Relaxed structures: Sb

In pure Sb, every Sb atom was replaced by Sn or Bi. Each began in the structure of Sb, and the atoms and the lattice relaxed within its symmetry.

Sb (Pm-3m), unstable to distortion according to a learned potential, relaxed in rSCAN (GPAW):
{"group": "Pm-3m", "cell": {"a": 3.088}, "sites": [["Sb", "1a", 0, 0, 0]]}

Sn (Pm-3m), unstable to distortion according to a learned potential, relaxed in WC (SIESTA):
{"group": "Pm-3m", "cell": {"a": 3.055}, "sites": [["Sn", "1a", 0, 0, 0]]}
